Crystal record: HfNbS4 (C2/m)

This crystal was modelled from HfTiS4 (C2/m) by replacing Ti by Sn, then replacing Sn by Nb.

We optimised the atoms and lattice with plane-wave r2SCAN+D3(BJ) in VASP, keeping the symmetry.

Computing times, on virtual CPUs of a shared AMD EPYC server
Method | k-points | One run
r2SCAN+D3(BJ) (VASP) | 10×6×10 | not given
r2SCAN+D3(BJ) (GPAW) | 10×6×10 | 17 min on 8 CPUs
TM (VASP) | 10×6×10 | not given
LAK (VASP) | 10×6×10 | not given
PBEsol+DMFT (w2dynamics) | 10×6×10 | not given
One run is the wall time to compute the 6-atom cell from scratch, at fixed geometry with those k-points, plus any analysis of its bands, orbitals and charges, which differs between methods. DMFT's k-points and times are for primitive cells, which can have fewer atoms, and one run covers its bands and all the iterations of its loop.

The formation energy's elemental references include the S8 molecule. The density of states is a broadened average over interpolated bands, and can be 20% or more from the value at the Fermi level itself.

The crystal is monoclinic (C2/m). Its primitive cell in JSON:
{"lattice_angstrom": [[0.0, -3.4744, 0.0], [-6.0655, 0.0, -0.0816], [3.0778, 1.7372, -5.8203]], "species": ["S", "S", "S", "S", "Nb", "Hf"], "fractional": [[0.1264, 0.7882, 0.2529], [0.8736, 0.2118, 0.7471], [0.3731, 0.7012, 0.7461], [0.6269, 0.2988, 0.2539], [0.5, 0.5, 0.0], [0.0, 0.0, 0.0]]}

Formation energy (eV/atom): r2SCAN+D3(BJ) gives −1.524
Volume per atom (Å³): r2SCAN+D3(BJ) gives 20.59
Density of states at E_F (states/eV per atom): r2SCAN+D3(BJ) gives 0.40

It has no band gap in r2SCAN+D3(BJ), and the states at the Fermi level are mainly Nb d and S p. Dynamical mean-field theory (PBEsol+DMFT in w2dynamics; U = 3 eV and J = 0.48 eV on Nb d; a static U of 3 eV on S p) describes the paramagnet at 600 K. Such results depend on U and J, and some true Mott insulators stay metals. The paramagnet is a Fermi liquid. It has a mass enhancement of 1.1 and no large unscreened d moment.